Relaxed structures: Hf2Zr2NbS10

Hydrostatic pressure was applied to Hf2Zr2NbS10. The atoms and the lattice relaxed at each pressure.

Hf2Zr2NbS10 (P3m1), relaxed in rev-vdW-DF2 (Quantum ESPRESSO):
{"group": "P3m1", "cell": {"a": 3.582, "c": 29.162}, "sites": [["Hf", "1a", 0, 0, 0.3993], ["Hf", "1a", 0, 0, 0.8018], ["Nb", "1a", 0, 0, 0.0001], ["S", "1b", "1/3", "2/3", 0.0498], ["S", "1b", "1/3", "2/3", 0.2494], ["S", "1b", "1/3", "2/3", 0.4496], ["S", "1b", "1/3", "2/3", 0.6519], ["S", "1b", "1/3", "2/3", 0.8522], ["S", "1c", "2/3", "1/3", 0.1469], ["S", "1c", "2/3", "1/3", 0.349], ["S", "1c", "2/3", "1/3", 0.5494], ["S", "1c", "2/3", "1/3", 0.7515], ["S", "1c", "2/3", "1/3", 0.9504], ["Zr", "1a", 0, 0, 0.1982], ["Zr", "1a", 0, 0, 0.6006]]}

Hf2Zr2NbS10 (P3m1), at 0.5 GPa, relaxed in r2SCAN+D3(BJ) (VASP):
{"group": "P3m1", "cell": {"a": 3.585, "c": 28.944}, "sites": [["Hf", "1a", 0, 0, 0.3994], ["Hf", "1a", 0, 0, 0.8019], ["Nb", "1a", 0, 0, 0], ["S", "1b", "1/3", "2/3", 0.0493], ["S", "1b", "1/3", "2/3", 0.2492], ["S", "1b", "1/3", "2/3", 0.4493], ["S", "1b", "1/3", "2/3", 0.6517], ["S", "1b", "1/3", "2/3", 0.8519], ["S", "1c", "2/3", "1/3", 0.1471], ["S", "1c", "2/3", "1/3", 0.3494], ["S", "1c", "2/3", "1/3", 0.5496], ["S", "1c", "2/3", "1/3", 0.7519], ["S", "1c", "2/3", "1/3", 0.9506], ["Zr", "1a", 0, 0, 0.1982], ["Zr", "1a", 0, 0, 0.6006]]}

Hf2Zr2NbS10 (P3m1), at 0.5 GPa, relaxed in rev-vdW-DF2 (Quantum ESPRESSO):
{"group": "P3m1", "cell": {"a": 3.573, "c": 28.868}, "sites": [["Hf", "1a", 0, 0, 0.3993], ["Hf", "1a", 0, 0, 0.8017], ["Nb", "1a", 0, 0, 0.0001], ["S", "1b", "1/3", "2/3", 0.0503], ["S", "1b", "1/3", "2/3", 0.2501], ["S", "1b", "1/3", "2/3", 0.4502], ["S", "1b", "1/3", "2/3", 0.6524], ["S", "1b", "1/3", "2/3", 0.8527], ["S", "1c", "2/3", "1/3", 0.1464], ["S", "1c", "2/3", "1/3", 0.3484], ["S", "1c", "2/3", "1/3", 0.5488], ["S", "1c", "2/3", "1/3", 0.7509], ["S", "1c", "2/3", "1/3", 0.9498], ["Zr", "1a", 0, 0, 0.1983], ["Zr", "1a", 0, 0, 0.6006]]}

Hf2Zr2NbS10 (P3m1), at 1 GPa, relaxed in r2SCAN+D3(BJ) (VASP):
{"group": "P3m1", "cell": {"a": 3.578, "c": 28.699}, "sites": [["Hf", "1a", 0, 0, 0.3994], ["Hf", "1a", 0, 0, 0.8018], ["Nb", "1a", 0, 0, 0.9999], ["S", "1b", "1/3", "2/3", 0.0497], ["S", "1b", "1/3", "2/3", 0.2497], ["S", "1b", "1/3", "2/3", 0.4499], ["S", "1b", "1/3", "2/3", 0.6522], ["S", "1b", "1/3", "2/3", 0.8523], ["S", "1c", "2/3", "1/3", 0.1466], ["S", "1c", "2/3", "1/3", 0.349], ["S", "1c", "2/3", "1/3", 0.5491], ["S", "1c", "2/3", "1/3", 0.7514], ["S", "1c", "2/3", "1/3", 0.9501], ["Zr", "1a", 0, 0, 0.1982], ["Zr", "1a", 0, 0, 0.6006]]}

Hf2Zr2NbS10 (P3m1), at 1 GPa, relaxed in rev-vdW-DF2 (Quantum ESPRESSO):
{"group": "P3m1", "cell": {"a": 3.565, "c": 28.627}, "sites": [["Hf", "1a", 0, 0, 0.3993], ["Hf", "1a", 0, 0, 0.8017], ["Nb", "1a", 0, 0, 0], ["S", "1b", "1/3", "2/3", 0.0507], ["S", "1b", "1/3", "2/3", 0.2506], ["S", "1b", "1/3", "2/3", 0.4507], ["S", "1b", "1/3", "2/3", 0.6529], ["S", "1b", "1/3", "2/3", 0.8532], ["S", "1c", "2/3", "1/3", 0.1459], ["S", "1c", "2/3", "1/3", 0.3479], ["S", "1c", "2/3", "1/3", 0.5483], ["S", "1c", "2/3", "1/3", 0.7504], ["S", "1c", "2/3", "1/3", 0.9493], ["Zr", "1a", 0, 0, 0.1983], ["Zr", "1a", 0, 0, 0.6006]]}

Hf2Zr2NbS10 (P3m1), at 1.5 GPa, relaxed in r2SCAN+D3(BJ) (VASP):
{"group": "P3m1", "cell": {"a": 3.57, "c": 28.491}, "sites": [["Hf", "1a", 0, 0, 0.3994], ["Hf", "1a", 0, 0, 0.8018], ["Nb", "1a", 0, 0, 0.9999], ["S", "1b", "1/3", "2/3", 0.0501], ["S", "1b", "1/3", "2/3", 0.2502], ["S", "1b", "1/3", "2/3", 0.4503], ["S", "1b", "1/3", "2/3", 0.6526], ["S", "1b", "1/3", "2/3", 0.8527], ["S", "1c", "2/3", "1/3", 0.1462], ["S", "1c", "2/3", "1/3", 0.3486], ["S", "1c", "2/3", "1/3", 0.5487], ["S", "1c", "2/3", "1/3", 0.751], ["S", "1c", "2/3", "1/3", 0.9497], ["Zr", "1a", 0, 0, 0.1982], ["Zr", "1a", 0, 0, 0.6006]]}

Hf2Zr2NbS10 (P3m1), at 1.5 GPa, relaxed in rev-vdW-DF2 (Quantum ESPRESSO):
{"group": "P3m1", "cell": {"a": 3.557, "c": 28.421}, "sites": [["Hf", "1a", 0, 0, 0.3994], ["Hf", "1a", 0, 0, 0.8017], ["Nb", "1a", 0, 0, 0], ["S", "1b", "1/3", "2/3", 0.0511], ["S", "1b", "1/3", "2/3", 0.251], ["S", "1b", "1/3", "2/3", 0.4512], ["S", "1b", "1/3", "2/3", 0.6533], ["S", "1b", "1/3", "2/3", 0.8536], ["S", "1c", "2/3", "1/3", 0.1455], ["S", "1c", "2/3", "1/3", 0.3476], ["S", "1c", "2/3", "1/3", 0.5478], ["S", "1c", "2/3", "1/3", 0.7499], ["S", "1c", "2/3", "1/3", 0.9488], ["Zr", "1a", 0, 0, 0.1983], ["Zr", "1a", 0, 0, 0.6006]]}

Hf2Zr2NbS10 (P3m1), at 2 GPa, relaxed in r2SCAN+D3(BJ) (VASP):
{"group": "P3m1", "cell": {"a": 3.563, "c": 28.309}, "sites": [["Hf", "1a", 0, 0, 0.3994], ["Hf", "1a", 0, 0, 0.8018], ["Nb", "1a", 0, 0, 0.9999], ["S", "1b", "1/3", "2/3", 0.0505], ["S", "1b", "1/3", "2/3", 0.2506], ["S", "1b", "1/3", "2/3", 0.4507], ["S", "1b", "1/3", "2/3", 0.653], ["S", "1b", "1/3", "2/3", 0.8531], ["S", "1c", "2/3", "1/3", 0.1459], ["S", "1c", "2/3", "1/3", 0.3482], ["S", "1c", "2/3", "1/3", 0.5483], ["S", "1c", "2/3", "1/3", 0.7506], ["S", "1c", "2/3", "1/3", 0.9493], ["Zr", "1a", 0, 0, 0.1983], ["Zr", "1a", 0, 0, 0.6006]]}

Hf2Zr2NbS10 (P3m1), at 2 GPa, relaxed in rev-vdW-DF2 (Quantum ESPRESSO):
{"group": "P3m1", "cell": {"a": 3.55, "c": 28.244}, "sites": [["Hf", "1a", 0, 0, 0.3993], ["Hf", "1a", 0, 0, 0.8019], ["Nb", "1a", 0, 0, 0], ["S", "1b", "1/3", "2/3", 0.0515], ["S", "1b", "1/3", "2/3", 0.2513], ["S", "1b", "1/3", "2/3", 0.4515], ["S", "1b", "1/3", "2/3", 0.6537], ["S", "1b", "1/3", "2/3", 0.8542], ["S", "1c", "2/3", "1/3", 0.145], ["S", "1c", "2/3", "1/3", 0.3471], ["S", "1c", "2/3", "1/3", 0.5475], ["S", "1c", "2/3", "1/3", 0.7498], ["S", "1c", "2/3", "1/3", 0.9485], ["Zr", "1a", 0, 0, 0.1982], ["Zr", "1a", 0, 0, 0.6006]]}
